Relaxed structures: LuNi5

A uniaxial stress strained LuNi5 along [1-100]. Positive strain is tensile. The atoms and the rest of the lattice relaxed, so that the only stress is the imposed one.

LuNi5 (P6/mmm), -1% uniaxial strain along [1-100], spin-polarized, relaxed in PBE (VASP):
{"group": "Cmmm", "cell": {"a": 4.858, "b": 8.298, "c": 3.965}, "sites": [["Lu", "2a", 0, 0, 0], ["Ni", "2c", 0, 0.5, 0.5], ["Ni", "4f", 0.25, 0.25, 0.5], ["Ni", "4i", 0, 0.3338, 0]]}

LuNi5 (P6/mmm), +1% uniaxial strain along [1-100], spin-polarized, relaxed in PBE (VASP):
{"group": "Cmmm", "cell": {"a": 4.821, "b": 8.466, "c": 3.95}, "sites": [["Lu", "2a", 0, 0, 0], ["Ni", "2c", 0, 0.5, 0.5], ["Ni", "4f", 0.25, 0.25, 0.5], ["Ni", "4i", 0, 0.3329, 0]]}

LuNi5 (P6/mmm), +2% uniaxial strain along [1-100], spin-polarized, relaxed in PBE (VASP):
{"group": "Cmmm", "cell": {"a": 4.805, "b": 8.549, "c": 3.942}, "sites": [["Lu", "2a", 0, 0, 0], ["Ni", "2c", 0, 0.5, 0.5], ["Ni", "4f", 0.25, 0.25, 0.5], ["Ni", "4i", 0, 0.3325, 0]]}

LuNi5 (P6/mmm), +2% uniaxial strain along [1-100], other dimensions held, spin-polarized, relaxed in PBE (VASP):
{"group": "Cmmm", "cell": {"a": 4.839, "b": 8.549, "c": 3.957}, "sites": [["Lu", "2a", 0, 0, 0], ["Ni", "2c", 0, 0.5, 0.5], ["Ni", "4f", 0.25, 0.25, 0.5], ["Ni", "4i", 0, 0.3327, 0]]}
